Relaxed structures: Y5SnSe4

Films of Y5SnSe4 with (100) faces were cut to different thicknesses. Each has the bulk's composition, and bare surfaces. Indices refer to the conventional cell of the ordered crystal (I4/m). The in-plane lattice was held at the bulk's, and all atoms relaxed.

The (100) surface of Y5SnSe4 (I4/m), 4.6 Å film, relaxed in r2SCAN:
10
Lattice="9.2856 0 0 0 5.862 0 0 0 16.6655" pbc="T T F"
Se 8.617 0 6.234
Y 8.617 2.931 6.704
Se 1.941 2.931 7.396
Y 1.746 0 7.807
Sn 4.643 0 8.333
Y 4.643 2.931 8.333
Y 7.539 0 8.858
Se 7.344 2.931 9.269
Y 0.668 2.931 9.962
Se 0.668 0 10.431

The (100) surface of Y5SnSe4 (I4/m), 4.6 Å film, relaxed in PBEsol:
10
Lattice="9.161 0 0 0 5.7858 0 0 0 16.6655" pbc="T T F"
Se 8.455 0 6.256
Y 8.468 2.893 6.721
Se 1.907 2.893 7.388
Y 1.705 0 7.78
Sn 4.58 0 8.333
Y 4.58 2.893 8.333
Y 7.456 0 8.885
Se 7.254 2.893 9.277
Y 0.693 2.893 9.945
Se 0.706 0 10.41

The (100) surface of Y5SnSe4 (I4/m), 9.2 Å film, relaxed in r2SCAN:
20
Lattice="9.2856 0 0 0 5.862 0 0 0 21.2439" pbc="T T F"
Se 8.512 0 6.407
Y 8.472 2.931 6.829
Se 1.829 2.931 7.464
Y 1.809 0 7.597
Sn 4.767 0 7.819
Y 4.564 2.931 8.411
Y 7.437 0 9.185
Se 7.421 2.931 9.348
Se 0.928 0 10.201
Y 0.869 2.931 10.289
Y 3.774 0 10.955
Se 3.714 2.931 11.042
Se 6.507 0 11.896
Y 6.492 2.931 12.059
Y 0.078 0 12.833
Sn 9.161 2.931 13.425
Y 2.833 2.931 13.647
Se 2.814 0 13.779
Y 5.456 0 14.415
Se 5.417 2.931 14.837

The (100) surface of Y5SnSe4 (I4/m), 9.2 Å film, relaxed in PBEsol:
20
Lattice="9.161 0 0 0 5.7858 0 0 0 21.2439" pbc="T T F"
Se 8.368 0 6.443
Y 8.362 2.893 6.874
Se 1.828 2.893 7.488
Y 1.768 0 7.628
Sn 4.716 0 7.846
Y 4.516 2.893 8.446
Y 7.371 0 9.216
Se 7.314 2.893 9.364
Se 0.932 0 10.212
Y 0.853 2.893 10.271
Y 3.728 0 10.973
Se 3.649 2.893 11.032
Se 6.428 0 11.88
Y 6.371 2.893 12.028
Y 0.064 0 12.798
Sn 9.025 2.893 13.398
Y 2.812 2.893 13.616
Se 2.753 0 13.756
Y 5.379 0 14.37
Se 5.374 2.893 14.801

The (100) surface of Y5SnSe4 (I4/m), 13.7 Å film, relaxed in r2SCAN:
30
Lattice="9.2856 0 0 0 5.862 0 0 0 25.8223" pbc="T T F"
Se 8.504 0 6.365
Y 8.48 2.931 6.758
Se 1.864 2.931 7.312
Y 1.8 0 7.555
Sn 4.759 0 7.825
Y 4.545 2.931 8.432
Y 7.431 0 9.129
Se 7.43 2.931 9.28
Y 0.968 2.931 10.098
Se 0.923 0 10.192
Y 3.8 0 10.918
Se 3.697 2.931 11.121
Y 6.474 2.931 11.948
Se 6.477 0 12.025
Y 0 0 12.911
Sn 0 2.931 12.911
Se 2.808 0 13.798
Y 2.812 2.931 13.874
Se 5.589 2.931 14.701
Y 5.485 0 14.905
Se 8.362 0 15.631
Y 8.318 2.931 15.725
Se 1.855 2.931 16.542
Y 1.855 0 16.693
Y 4.74 2.931 17.391
Sn 4.527 0 17.998
Y 7.485 0 18.267
Se 7.421 2.931 18.51
Y 0.806 2.931 19.065
Se 0.781 0 19.458

The (100) surface of Y5SnSe4 (I4/m), 13.7 Å film, relaxed in PBEsol:
30
Lattice="9.161 0 0 0 5.7858 0 0 0 25.8223" pbc="T T F"
Se 8.351 0 6.447
Y 8.365 2.893 6.84
Se 1.862 2.893 7.367
Y 1.756 0 7.618
Sn 4.703 0 7.885
Y 4.502 2.893 8.496
Y 7.352 0 9.216
Se 7.322 2.893 9.337
Y 0.947 2.893 10.111
Se 0.925 0 10.236
Y 3.751 0 10.981
Se 3.631 2.893 11.134
Se 6.402 0 12.044
Y 6.359 2.893 11.966
Y 0 0 12.911
Sn 0 2.893 12.911
Se 2.759 0 13.779
Y 2.802 2.893 13.857
Se 5.53 2.893 14.688
Y 5.41 0 14.842
Se 8.236 0 15.586
Y 8.214 2.893 15.711
Se 1.839 2.893 16.486
Y 1.809 0 16.606
Y 4.659 2.893 17.326
Sn 4.458 0 17.937
Y 7.405 0 18.205
Se 7.299 2.893 18.456
Y 0.796 2.893 18.983
Se 0.81 0 19.375

The (100) surface of Y5SnSe4 (I4/m), 18.3 Å film, relaxed in r2SCAN:
40
Lattice="9.2856 0 0 0 5.862 0 0 0 30.4007" pbc="T T F"
Se 8.512 0 6.34
Y 8.488 2.931 6.739
Se 1.868 2.931 7.285
Y 1.802 0 7.545
Sn 4.752 0 7.806
Y 4.52 2.931 8.431
Y 7.43 0 9.095
Se 7.431 2.931 9.244
Y 0.967 2.931 10.085
Se 0.906 0 10.173
Y 3.767 0 10.891
Se 3.69 2.931 11.111
Se 6.497 0 11.917
Y 6.464 2.931 11.899
Y 0.008 0 12.895
Sn 9.269 2.931 12.918
Se 2.817 0 13.744
Y 2.805 2.931 13.827
Y 5.573 0 14.689
Se 5.586 2.931 14.717
Se 8.343 0 15.684
Y 8.356 2.931 15.712
Y 1.838 0 16.574
Se 1.826 2.931 16.657
Sn 4.659 0 17.482
Y 4.635 2.931 17.506
Y 7.465 0 18.502
Se 7.431 2.931 18.484
Se 0.953 0 19.29
Y 0.876 2.931 19.51
Se 3.737 2.931 20.227
Y 3.676 0 20.316
Se 6.498 0 21.157
Y 6.498 2.931 21.306
Y 0.123 0 21.97
Sn 9.176 2.931 22.595
Y 2.841 2.931 22.855
Se 2.774 0 23.116
Y 5.44 0 23.662
Se 5.417 2.931 24.06

The (100) surface of Y5SnSe4 (I4/m), 18.3 Å film, relaxed in PBEsol:
40
Lattice="9.161 0 0 0 5.7858 0 0 0 30.4007" pbc="T T F"
Se 8.364 0 6.443
Y 8.371 2.893 6.85
Se 1.864 2.893 7.376
Y 1.756 0 7.639
Sn 4.695 0 7.897
Y 4.475 2.893 8.529
Y 7.358 0 9.195
Se 7.322 2.893 9.335
Y 0.944 2.893 10.135
Se 0.907 0 10.252
Y 3.725 0 10.981
Se 3.621 2.893 11.162
Se 6.426 0 11.952
Y 6.348 2.893 11.958
Y 0.003 0 12.932
Sn 9.144 2.893 12.952
Se 2.77 0 13.76
Y 2.788 2.893 13.864
Y 5.496 0 14.664
Se 5.523 2.893 14.734
Se 8.218 0 15.667
Y 8.245 2.893 15.737
Y 1.793 0 16.537
Se 1.81 2.893 16.641
Sn 4.597 0 17.449
Y 4.578 2.893 17.469
Y 7.393 0 18.443
Se 7.315 2.893 18.449
Se 0.959 0 19.238
Y 0.856 2.893 19.42
Se 3.674 2.893 20.149
Y 3.637 0 20.266
Se 6.42 0 21.066
Y 6.383 2.893 21.206
Y 0.105 0 21.872
Sn 9.047 2.893 22.504
Y 2.825 2.893 22.762
Se 2.717 0 23.025
Y 5.371 0 23.551
Se 5.377 2.893 23.958
